Relaxed structures: BiSi2NbO8

A uniaxial stress strained BiSi2NbO8 along [001]. Positive strain is tensile. The atoms and the rest of the lattice relaxed, so that the only stress is the imposed one.

BiSi2NbO8 (I-4m2), +0.75% uniaxial strain along [001], relaxed in PBE (Quantum ESPRESSO):
{"group": "I-4m2", "cell": {"a": 6.862, "c": 6.055}, "sites": [["Bi", "2d", 0, 0.5, 0.75], ["Nb", "2a", 0, 0, 0], ["O", "8i", 0, 0.1672, 0.6937], ["O", "8i", 0, 0.3039, 0.0885], ["Si", "2b", 0, 0, 0.5], ["Si", "2c", 0, 0.5, 0.25]]}

BiSi2NbO8 (I-4m2), +1.5% uniaxial strain along [001], relaxed in PBE (Quantum ESPRESSO):
{"group": "I-4m2", "cell": {"a": 6.846, "c": 6.1}, "sites": [["Bi", "2d", 0, 0.5, 0.75], ["Nb", "2a", 0, 0, 0], ["O", "8i", 0, 0.1673, 0.6932], ["O", "8i", 0, 0.3039, 0.0883], ["Si", "2b", 0, 0, 0.5], ["Si", "2c", 0, 0.5, 0.25]]}

BiSi2NbO8 (I-4m2), +2.25% uniaxial strain along [001], relaxed in PBE (Quantum ESPRESSO):
{"group": "I-4m2", "cell": {"a": 6.829, "c": 6.145}, "sites": [["Bi", "2d", 0, 0.5, 0.75], ["Nb", "2a", 0, 0, 0], ["O", "8i", 0, 0.1674, 0.6925], ["O", "8i", 0, 0.3038, 0.0881], ["Si", "2b", 0, 0, 0.5], ["Si", "2c", 0, 0.5, 0.25]]}

BiSi2NbO8 (I-4m2), +2.25% uniaxial strain along [001], other dimensions held, relaxed in PBE (Quantum ESPRESSO):
{"group": "I-4m2", "cell": {"a": 6.878, "c": 6.145}, "sites": [["Bi", "2d", 0, 0.5, 0.75], ["Nb", "2a", 0, 0, 0], ["O", "8i", 0, 0.1667, 0.6931], ["O", "8i", 0, 0.3046, 0.088], ["Si", "2b", 0, 0, 0.5], ["Si", "2c", 0, 0.5, 0.25]]}
